Relaxed structures: Y2LuScO6

Films of Y2LuScO6 with (11-20) faces were cut to different thicknesses. Each has the bulk's composition, and bare surfaces. The in-plane lattice was held at the bulk's, and all atoms relaxed.

Y2LuScO6 (P-6m2), relaxed in HSE06:
{"group": "P-6m2", "cell": {"a": 3.609, "c": 12.463}, "sites": [["Lu", "1c", "1/3", "2/3", 0], ["O", "1a", 0, 0, 0], ["O", "1b", 0, 0, 0.5], ["O", "2h", "1/3", "2/3", 0.1763], ["O", "2i", "2/3", "1/3", 0.3363], ["Sc", "1f", "2/3", "1/3", 0.5], ["Y", "2g", 0, 0, 0.2574]]}

Y2LuScO6 (P-6m2), relaxed in r2SCAN+D3(BJ)-ATM:
{"group": "P-6m2", "cell": {"a": 3.606, "c": 12.421}, "sites": [["Lu", "1c", "1/3", "2/3", 0], ["O", "1a", 0, 0, 0], ["O", "1b", 0, 0, 0.5], ["O", "2h", "1/3", "2/3", 0.1757], ["O", "2i", "2/3", "1/3", 0.3358], ["Sc", "1f", "2/3", "1/3", 0.5], ["Y", "2g", 0, 0, 0.2569]]}

The (11-20) surface of Y2LuScO6 (P-6m2), 3.6 Å film, relaxed in HSE06:
20
Lattice="12.4625 0 0 0 6.2523 0 0 0 14.7975" pbc="T T F"
O 4.191 4.856 6.279
O 8.272 4.856 6.279
O 2.209 1.382 6.356
O 10.254 1.382 6.356
Lu 0 1.495 6.386
Sc 6.231 4.732 6.463
O 0 3.479 6.74
O 6.231 2.858 6.867
Y 3.229 3.111 7.165
Y 9.233 3.111 7.165
Y 3.229 6.237 7.632
Y 9.233 6.237 7.632
O 6.231 5.984 7.93
O 0 0.353 8.058
Sc 6.231 1.606 8.334
O 2.209 4.509 8.441
O 10.254 4.509 8.441
Lu 0 4.621 8.412
O 4.191 1.73 8.519
O 8.272 1.73 8.519

The (11-20) surface of Y2LuScO6 (P-6m2), 3.6 Å film, relaxed in PBEsol:
20
Lattice="12.3677 0 0 0 6.2267 0 0 0 14.7975" pbc="T T F"
O 2.191 1.361 6.349
O 10.177 1.361 6.349
O 4.149 4.853 6.271
O 8.218 4.853 6.271
Lu 0 1.476 6.391
Sc 6.184 4.728 6.458
O 0 3.457 6.736
O 6.184 2.85 6.859
Y 3.202 3.098 7.15
Y 9.166 3.098 7.15
Y 3.202 6.211 7.648
Y 9.166 6.211 7.648
O 6.184 5.964 7.939
O 0 0.344 8.062
Sc 6.184 1.614 8.34
O 2.191 4.474 8.449
O 10.177 4.474 8.449
Lu 0 4.59 8.406
O 4.149 1.739 8.526
O 8.218 1.739 8.526

The (11-20) surface of Y2LuScO6 (P-6m2), 3.6 Å film, relaxed in r2SCAN:
20
Lattice="12.4548 0 0 0 6.2531 0 0 0 14.7975" pbc="T T F"
O 2.198 1.364 6.348
O 10.257 1.364 6.348
O 4.183 4.877 6.277
O 8.272 4.877 6.277
Lu 0 1.479 6.39
Sc 6.227 4.751 6.46
O 0 3.466 6.735
O 6.227 2.864 6.85
Y 3.219 3.112 7.141
Y 9.236 3.112 7.141
Y 3.219 6.239 7.657
Y 9.236 6.239 7.657
O 6.227 5.99 7.948
O 0 0.339 8.063
Sc 6.227 1.624 8.337
O 2.198 4.49 8.449
O 10.257 4.49 8.449
Lu 0 4.605 8.408
O 4.183 1.751 8.521
O 8.272 1.751 8.521

The (11-20) surface of Y2LuScO6 (P-6m2), 3.6 Å film, relaxed in r2SCAN+D3(BJ)-ATM:
20
Lattice="12.4208 0 0 0 6.2459 0 0 0 14.7975" pbc="T T F"
O 2.195 1.359 6.345
O 10.225 1.359 6.345
O 4.169 4.875 6.272
O 8.251 4.875 6.272
Lu 0 1.473 6.388
Sc 6.21 4.749 6.457
O 0 3.461 6.733
O 6.21 2.861 6.849
Y 3.212 3.108 7.136
Y 9.209 3.108 7.136
Y 3.212 6.231 7.661
Y 9.209 6.231 7.661
O 6.21 5.984 7.949
O 0 0.338 8.064
Sc 6.21 1.626 8.34
Lu 0 4.596 8.41
O 4.169 1.752 8.525
O 8.251 1.752 8.525
O 2.195 4.482 8.452
O 10.225 4.482 8.452

The (11-20) surface of Y2LuScO6 (P-6m2), 5.4 Å film, relaxed in HSE06:
30
Lattice="12.4625 0 0 0 6.2523 0 0 0 16.595" pbc="T T F"
O 2.162 1.203 6.524
O 10.301 1.203 6.524
Lu 0 1.28 6.456
O 0 3.306 6.487
O 4.223 5.063 6.513
O 8.24 5.063 6.513
O 6.231 2.993 6.637
Sc 6.231 4.932 6.624
Y 3.214 3.111 6.663
Y 9.249 3.111 6.663
Y 3.181 0.001 8.297
Y 9.282 0.001 8.297
O 0 0.221 8.297
Sc 6.231 1.927 8.297
O 4.15 2.059 8.297
O 8.313 2.059 8.297
O 2.222 4.153 8.297
O 10.241 4.153 8.297
Lu 0 4.325 8.297
O 6.231 6.105 8.297
Y 3.214 3.111 9.932
Y 9.249 3.111 9.932
O 6.231 2.993 9.958
Sc 6.231 4.932 9.971
O 2.162 1.203 10.071
O 10.301 1.203 10.071
Lu 0 1.28 10.139
O 0 3.306 10.108
O 4.223 5.063 10.082
O 8.24 5.063 10.082

The (11-20) surface of Y2LuScO6 (P-6m2), 5.4 Å film, relaxed in PBEsol:
30
Lattice="12.3677 0 0 0 6.2267 0 0 0 16.595" pbc="T T F"
O 2.149 1.183 6.526
O 10.219 1.183 6.526
Lu 0 1.269 6.467
O 0 3.287 6.502
O 4.178 5.054 6.516
O 8.19 5.054 6.516
O 6.184 2.982 6.638
Sc 6.184 4.92 6.623
Y 3.182 3.099 6.665
Y 9.186 3.099 6.665
Y 3.156 0 8.297
Y 9.211 0 8.297
O 0 0.224 8.297
Sc 6.184 1.92 8.297
O 4.112 2.057 8.297
O 8.256 2.057 8.297
O 2.199 4.132 8.297
O 10.168 4.132 8.297
Lu 0 4.311 8.297
O 6.184 6.079 8.297
Y 3.182 3.099 9.93
Y 9.186 3.099 9.93
O 6.184 2.982 9.957
Sc 6.184 4.92 9.972
O 2.149 1.183 10.069
O 10.219 1.183 10.069
Lu 0 1.269 10.128
O 0 3.287 10.093
O 4.178 5.054 10.079
O 8.19 5.054 10.079

The (11-20) surface of Y2LuScO6 (P-6m2), 5.4 Å film, relaxed in r2SCAN:
30
Lattice="12.4548 0 0 0 6.2531 0 0 0 16.595" pbc="T T F"
O 2.155 1.192 6.52
O 10.3 1.192 6.52
Lu 0 1.274 6.461
O 0 3.299 6.495
O 4.213 5.072 6.51
O 8.241 5.072 6.51
O 6.227 2.996 6.63
Sc 6.227 4.942 6.615
Y 3.203 3.112 6.654
Y 9.251 3.112 6.654
Y 3.176 0 8.297
Y 9.279 0 8.297
O 0 0.22 8.297
Sc 6.227 1.93 8.297
O 4.144 2.066 8.297
O 8.311 2.066 8.297
O 2.21 4.151 8.297
O 10.244 4.151 8.297
Lu 0 4.327 8.297
O 6.227 6.106 8.297
Y 3.203 3.112 9.941
Y 9.251 3.112 9.941
O 6.227 2.996 9.965
Sc 6.227 4.942 9.98
O 2.155 1.192 10.075
O 10.3 1.192 10.075
Lu 0 1.274 10.134
O 0 3.299 10.1
O 4.213 5.072 10.085
O 8.241 5.072 10.085

The (11-20) surface of Y2LuScO6 (P-6m2), 5.4 Å film, relaxed in r2SCAN+D3(BJ)-ATM:
30
Lattice="12.4208 0 0 0 6.2459 0 0 0 16.595" pbc="T T F"
O 2.152 1.187 6.518
O 10.269 1.187 6.518
Lu 0 1.27 6.46
O 0 3.295 6.494
O 4.199 5.07 6.508
O 8.221 5.07 6.508
O 6.21 2.992 6.629
Sc 6.21 4.939 6.614
Y 3.196 3.109 6.653
Y 9.225 3.109 6.653
Y 3.167 0 8.297
Y 9.253 0 8.297
O 0 0.22 8.297
Sc 6.21 1.928 8.297
O 4.132 2.064 8.297
O 8.289 2.064 8.297
O 2.206 4.145 8.297
O 10.215 4.145 8.297
Lu 0 4.321 8.297
O 6.21 6.099 8.297
Y 3.196 3.109 9.942
Y 9.225 3.109 9.942
O 6.21 2.992 9.966
Sc 6.21 4.939 9.981
O 2.152 1.187 10.077
O 10.269 1.187 10.077
Lu 0 1.27 10.135
O 0 3.295 10.101
O 4.199 5.07 10.087
O 8.221 5.07 10.087

The (11-20) surface of Y2LuScO6 (P-6m2), 7.2 Å film, relaxed in HSE06:
40
Lattice="12.4625 0 0 0 6.2523 0 0 0 18.3925" pbc="T T F"
Lu 0 1.271 6.383
O 2.173 1.223 6.481
O 10.29 1.223 6.481
O 0 3.281 6.48
O 4.223 5.071 6.47
O 8.24 5.071 6.47
Sc 6.231 4.965 6.624
O 6.231 3.036 6.727
Y 3.251 3.107 6.803
Y 9.212 3.107 6.803
Y 3.162 6.245 8.088
Y 9.3 6.245 8.088
O 0 0.172 8.2
Sc 6.231 1.945 8.35
O 2.197 4.169 8.33
O 10.266 4.169 8.33
Lu 0 4.296 8.27
O 6.231 6.135 8.277
O 4.164 2.021 8.393
O 8.298 2.021 8.393
O 4.164 5.147 9.999
Sc 6.231 5.071 10.043
O 8.298 5.147 9.999
O 2.197 1.043 10.063
O 10.266 1.043 10.063
Lu 0 1.169 10.122
O 6.231 3.009 10.115
O 0 3.299 10.193
Y 3.162 3.119 10.305
Y 9.3 3.119 10.305
Y 3.251 6.233 11.589
Y 9.212 6.233 11.589
O 6.231 6.162 11.666
Sc 6.231 1.839 11.768
O 0 0.155 11.913
O 4.223 1.945 11.923
O 8.24 1.945 11.923
O 2.173 4.35 11.911
O 10.29 4.35 11.911
Lu 0 4.397 12.009

The (11-20) surface of Y2LuScO6 (P-6m2), 7.2 Å film, relaxed in PBEsol:
40
Lattice="12.3677 0 0 0 6.2267 0 0 0 18.3925" pbc="T T F"
Lu 0 1.262 6.398
O 2.159 1.209 6.48
O 10.209 1.209 6.48
O 0 3.265 6.505
O 4.178 5.059 6.468
O 8.19 5.059 6.468
Sc 6.184 4.951 6.622
O 6.184 3.024 6.735
Y 3.223 3.094 6.81
Y 9.145 3.094 6.81
Y 3.135 6.219 8.091
Y 9.233 6.219 8.091
O 0 0.174 8.203
O 2.178 4.149 8.342
O 10.189 4.149 8.342
Lu 0 4.283 8.282
O 6.184 6.108 8.276
Sc 6.184 1.935 8.357
O 4.126 2.016 8.403
O 8.242 2.016 8.403
Sc 6.184 5.049 10.036
O 4.126 5.129 9.989
O 8.242 5.129 9.989
O 2.178 1.035 10.051
O 10.189 1.035 10.051
Lu 0 1.169 10.111
O 6.184 2.994 10.116
O 0 3.287 10.189
Y 3.135 3.105 10.301
Y 9.233 3.105 10.301
Y 3.223 6.208 11.583
Y 9.145 6.208 11.583
O 6.184 6.138 11.658
Sc 6.184 1.838 11.77
O 0 0.152 11.887
O 4.178 1.945 11.925
O 8.19 1.945 11.925
O 2.159 4.322 11.912
O 10.209 4.322 11.912
Lu 0 4.376 11.995

The (11-20) surface of Y2LuScO6 (P-6m2), 7.2 Å film, relaxed in r2SCAN:
40
Lattice="12.4548 0 0 0 6.2531 0 0 0 18.3925" pbc="T T F"
Lu 0 1.266 6.391
O 2.166 1.214 6.472
O 10.289 1.214 6.472
O 0 3.276 6.493
O 4.214 5.079 6.462
O 8.241 5.079 6.462
Sc 6.227 4.974 6.612
O 6.227 3.037 6.717
Y 3.242 3.108 6.79
Y 9.213 3.108 6.79
Y 3.156 6.246 8.091
Y 9.299 6.246 8.091
O 0 0.17 8.203
Sc 6.227 1.948 8.348
O 2.188 4.166 8.333
O 10.266 4.166 8.333
Lu 0 4.297 8.275
O 6.227 6.136 8.275
O 4.158 2.027 8.393
O 8.297 2.027 8.393
Sc 6.227 5.074 10.044
O 4.158 5.154 9.999
O 8.297 5.154 9.999
O 2.188 1.039 10.06
O 10.266 1.039 10.06
Lu 0 1.17 10.117
O 6.227 3.01 10.117
O 0 3.297 10.189
Y 3.156 3.119 10.301
Y 9.299 3.119 10.301
Y 3.242 6.234 11.603
Y 9.213 6.234 11.603
O 6.227 6.164 11.675
Sc 6.227 1.847 11.78
O 0 0.149 11.9
O 4.214 1.953 11.931
O 8.241 1.953 11.931
O 2.166 4.34 11.921
O 10.289 4.34 11.921
Lu 0 4.392 12.002

The (11-20) surface of Y2LuScO6 (P-6m2), 7.2 Å film, relaxed in r2SCAN+D3(BJ)-ATM:
40
Lattice="12.4208 0 0 0 6.2459 0 0 0 18.3925" pbc="T T F"
Lu 0 1.263 6.391
O 2.163 1.211 6.471
O 10.258 1.211 6.471
O 0 3.273 6.492
O 4.2 5.076 6.46
O 8.221 5.076 6.46
Sc 6.21 4.971 6.612
O 6.21 3.033 6.718
Y 3.236 3.104 6.789
Y 9.185 3.104 6.789
Y 3.146 6.238 8.094
Y 9.275 6.238 8.094
O 0 0.17 8.203
Sc 6.21 1.945 8.35
O 2.184 4.159 8.335
O 10.237 4.159 8.335
Lu 0 4.291 8.276
O 6.21 6.129 8.275
O 4.146 2.025 8.396
O 8.275 2.025 8.396
O 4.146 5.148 9.996
Sc 6.21 5.068 10.042
O 8.275 5.148 9.996
O 2.184 1.036 10.058
O 10.237 1.036 10.058
Lu 0 1.168 10.117
O 6.21 3.007 10.117
O 0 3.293 10.189
Y 3.146 3.116 10.299
Y 9.275 3.116 10.299
Y 3.236 6.227 11.603
Y 9.185 6.227 11.603
O 6.21 6.156 11.675
Sc 6.21 1.848 11.78
O 0 0.15 11.901
O 4.2 1.953 11.933
O 8.221 1.953 11.933
O 2.163 4.334 11.922
O 10.258 4.334 11.922
Lu 0 4.386 12.002
